Relaxed structures: NaLaScNbO6

A uniaxial stress strained NaLaScNbO6 along [100]. Positive strain is tensile. Indices refer to the conventional cell of the ordered crystal (C2/m). The atoms and the rest of the lattice relaxed, so that the only stress is the imposed one.

NaLaScNbO6 (C2/m), relaxed in r2SCAN (VASP):
{"group": "C2/m", "cell": {"a": 7.931, "b": 8.024, "c": 8.026, "beta": 90.11}, "sites": [["La", "4h", 0, 0.2543, 0.5], ["Na", "4g", 0, 0.2509, 0], ["Nb", "4i", 0.2489, 0.5, 0.2352], ["O", "4i", 0.0063, 0, 0.6831], ["O", "4i", 0.0083, 0.5, 0.2009], ["O", "4i", 0.1874, 0.5, 0.4981], ["O", "4i", 0.1904, 0, 0.9913], ["O", "8j", 0.2485, 0.2428, 0.7238], ["Sc", "4i", 0.2484, 0, 0.2444]]}

NaLaScNbO6 (C2/m), +1% uniaxial strain along [100], relaxed in r2SCAN (VASP):
{"group": "C2/m", "cell": {"a": 8.011, "b": 8.009, "c": 8.008, "beta": 90.05}, "sites": [["La", "4h", 0, 0.2541, 0.5], ["Na", "4g", 0, 0.2503, 0], ["Nb", "4i", 0.2481, 0.5, 0.2358], ["O", "4i", 0.0063, 0, 0.6842], ["O", "4i", 0.0092, 0.5, 0.2021], ["O", "4i", 0.1869, 0.5, 0.4983], ["O", "4i", 0.1915, 0, 0.9914], ["O", "8j", 0.2479, 0.2429, 0.723], ["Sc", "4i", 0.2488, 0, 0.2448]]}

NaLaScNbO6 (C2/m), +1% uniaxial strain along [100], relaxed in PBEsol (VASP):
{"group": "C2/m", "cell": {"a": 7.973, "b": 7.975, "c": 7.97, "beta": 90.05}, "sites": [["La", "4h", 0, 0.2548, 0.5], ["Na", "4g", 0, 0.252, 0], ["Nb", "4i", 0.2483, 0.5, 0.2378], ["O", "4i", 0.0064, 0, 0.683], ["O", "4i", 0.0083, 0.5, 0.2038], ["O", "4i", 0.1857, 0.5, 0.4984], ["O", "4i", 0.193, 0, 0.9913], ["O", "8j", 0.2482, 0.2434, 0.7204], ["Sc", "4i", 0.2486, 0, 0.2455]]}

NaLaScNbO6 (C2/m), +2% uniaxial strain along [100], relaxed in r2SCAN (VASP):
{"group": "C2/m", "cell": {"a": 8.09, "b": 7.993, "c": 7.989, "beta": 90.0}, "sites": [["La", "4h", 0, 0.2537, 0.5], ["Na", "4g", 0, 0.2481, 0], ["Nb", "4i", 0.247, 0.5, 0.7637], ["O", "4i", 0.0062, 0, 0.3148], ["O", "4i", 0.0102, 0.5, 0.797], ["O", "4i", 0.1863, 0.5, 0.5017], ["O", "4i", 0.1925, 0, 0.0086], ["O", "8j", 0.2473, 0.243, 0.2776], ["Sc", "4i", 0.2492, 0, 0.7549]]}

NaLaScNbO6 (C2/m), +2% uniaxial strain along [100], relaxed in PBEsol (VASP):
{"group": "C2/m", "cell": {"a": 8.051, "b": 7.959, "c": 7.952, "beta": 90.0}, "sites": [["La", "4h", 0, 0.2545, 0.5], ["Na", "4g", 0, 0.2501, 0], ["Nb", "4i", 0.2473, 0.5, 0.2384], ["O", "4i", 0.0064, 0, 0.6841], ["O", "4i", 0.0092, 0.5, 0.2047], ["O", "4i", 0.185, 0.5, 0.4985], ["O", "4i", 0.1942, 0, 0.9914], ["O", "8j", 0.2477, 0.2434, 0.7196], ["Sc", "4i", 0.2491, 0, 0.2459]]}

NaLaScNbO6 (C2/m), +3% uniaxial strain along [100], relaxed in r2SCAN (VASP):
{"group": "C2/m", "cell": {"a": 8.17, "b": 7.976, "c": 7.973, "beta": 90.05}, "sites": [["La", "4h", 0, 0.2533, 0.5], ["Na", "4g", 0, 0.2476, 0], ["Nb", "4i", 0.246, 0.5, 0.7633], ["O", "4i", 0.0059, 0, 0.3141], ["O", "4i", 0.0112, 0.5, 0.7964], ["O", "4i", 0.1856, 0.5, 0.5016], ["O", "4i", 0.1935, 0, 0.0085], ["O", "8j", 0.2465, 0.243, 0.2782], ["Sc", "4i", 0.2494, 0, 0.7545]]}

NaLaScNbO6 (C2/m), +3% uniaxial strain along [100], relaxed in PBEsol (VASP):
{"group": "C2/m", "cell": {"a": 8.13, "b": 7.943, "c": 7.935, "beta": 90.04}, "sites": [["La", "4h", 0, 0.2541, 0.5], ["Na", "4g", 0, 0.248, 0], ["Nb", "4i", 0.2461, 0.5, 0.7612], ["O", "4i", 0.0063, 0, 0.3149], ["O", "4i", 0.0101, 0.5, 0.7946], ["O", "4i", 0.1842, 0.5, 0.5014], ["O", "4i", 0.1952, 0, 0.0085], ["O", "8j", 0.247, 0.2435, 0.2811], ["Sc", "4i", 0.2494, 0, 0.7538]]}

NaLaScNbO6 (C2/m), +3% uniaxial strain along [100], other dimensions held, relaxed in r2SCAN (VASP):
{"group": "C2/m", "cell": {"a": 8.17, "b": 8.027, "c": 8.028, "beta": 90.12}, "sites": [["La", "4h", 0, 0.254, 0.5], ["Na", "4g", 0, 0.2478, 0], ["Nb", "4i", 0.246, 0.5, 0.237], ["O", "4i", 0.0064, 0, 0.6856], ["O", "4i", 0.0108, 0.5, 0.2055], ["O", "4i", 0.1859, 0.5, 0.4987], ["O", "4i", 0.196, 0, 0.9906], ["O", "8j", 0.2473, 0.2426, 0.7216], ["Sc", "4i", 0.2489, 0, 0.2462]]}

NaLaScNbO6 (C2/m), +3% uniaxial strain along [100], other dimensions held, relaxed in PBEsol (VASP):
{"group": "C2/m", "cell": {"a": 8.13, "b": 7.992, "c": 7.987, "beta": 90.12}, "sites": [["La", "4h", 0, 0.2547, 0.5], ["Na", "4g", 0, 0.2493, 0], ["Nb", "4i", 0.2463, 0.5, 0.2392], ["O", "4i", 0.0068, 0, 0.6847], ["O", "4i", 0.0097, 0.5, 0.2074], ["O", "4i", 0.1846, 0.5, 0.4989], ["O", "4i", 0.1979, 0, 0.9906], ["O", "8j", 0.2478, 0.2432, 0.7188], ["Sc", "4i", 0.249, 0, 0.2469]]}
